Hexagonal Mn2PtNiSb2 from first principles

The starting structure is that of MnNiP (P-62m), with half of the Ni replaced by Pt and P replaced by Sb in one ordered arrangement.

Structure relaxed by PBEsol in the program Quantum ESPRESSO. Relaxed separately: the machine-learned potential PET-OMat-S and SCAN (VASP).

Computing times, on virtual CPUs of a shared server
Method | k-points | One run
PBEsol (Quantum ESPRESSO) | 6×6×4 | 9.5 min on 16 CPUs
SCAN (VASP) | 6×6×4 | not given
PET-OMat-S | n/a | under 1 s on 1 CPU
One run is the wall time to compute the 18-atom cell from scratch, at fixed geometry with those k-points, plus any analysis of its bands, orbitals and charges, which differs between methods.

A machine-learned potential finds that this structure, once disturbed, distorts and gains at least 65 meV per atom. The density of states is a broadened average over interpolated bands, and can be 20% or more from the value at the Fermi level itself. The formation energy's elemental references include antiferromagnetic fcc Mn. Bulk Mn2PtNiSb2 was computed with parallel spins. At its relaxed geometry under PBEsol, one antiparallel start ends about 20 meV per magnetic atom higher, and no other order was tried. The k-mesh alone can make changes of about 3% in the density of states, so its trend here is hardly resolved.

The crystal is hexagonal, P-62m (No. 189), with a = 6.675 Å, c = 7.815 Å. Its sites are Mn 6i (0, 0.5830, 0.244); Ni 3f (0, 0.2671, 0); Sb 2e (0, 0, 0.226), 2c (1/3, 2/3, 0), 2d (1/3, 2/3, 1/2); Pt 3g (0, 0.2483, 1/2).

Property | Method and value
Formation energy (eV/atom) | PBEsol gives 0.026, PET-OMat-S gives −0.030
Spin moment per atom (μB) | PBEsol gives 1.20, SCAN gives 1.35
Volume per atom (Å³) | PBEsol gives 16.75, PET-OMat-S gives 17.59, SCAN gives 17.33
Density of states within 0.4 eV of E_F (states/eV per atom) | PBEsol gives 0.63, SCAN gives 0.42

It has no band gap in PBEsol.

At 0 K, PET-OMat-S finds it unstable, with imaginary vibration at the zone centre (down to 38i cm⁻¹). In PBEsol it is unstable against its elements.